WVN2 (P-3m1)

WVN2 was modelled from WMoN2 (P-3m1; itself made from MoN by substitution) by replacing Mo by V.

Method
PBEsol: plane-wave DFT (VASP), gave the structure
SevenNet-0: machine-learned potential, relaxed for itself

Computing times, on virtual CPUs of a shared server
Method | k-points | One run
PBEsol (VASP) | 17×17×7 | 66 s on 1 CPU
r2SCAN (VASP) | 17×17×7 | 7.5 min on 1 CPU
SevenNet-0 | n/a | under 1 s on 1 CPU
One run is the wall time to compute the 4-atom cell from scratch, at fixed geometry with those k-points, plus any analysis of its bands, orbitals and charges, which differs between methods.

The density of states is a broadened average over interpolated bands, and can be 20% or more from the value at the Fermi level itself. The Fermi velocity is from interpolated bands, which at times puts it 10 to 20% too low.

Structure
The crystal is trigonal (P-3m1). Its primitive cell in fractional coordinates:
a, b, c = 2.787, 2.787, 5.491 Å; α, β, γ = 90°, 90°, 120°
N 0.3333 0.6667 0.2638
N 0.6667 0.3333 0.7362
V 0 0 0.5
W 0 0 0

Properties
Property | PBEsol | SevenNet-0
Formation energy (eV/atom) | −0.883 | −0.720
Volume per atom (Å³) | 9.23 | 9.51
Bulk modulus (GPa) | n/a | 374
Density of states at E_F (states/eV per atom) | 0.48 | n/a
Highest phonon at Γ (cm⁻¹) | 636 | 603
Mean Fermi velocity (10⁵ m/s) | 5.0 | n/a

It has no band gap in PBEsol, and the states at the Fermi level are mainly V d and W d.

Stability
At 0 K, PBEsol finds no imaginary vibration at the zone centre, though SevenNet-0 finds it unstable, with imaginary vibration in a supercell of 32 atoms (down to 103i cm⁻¹).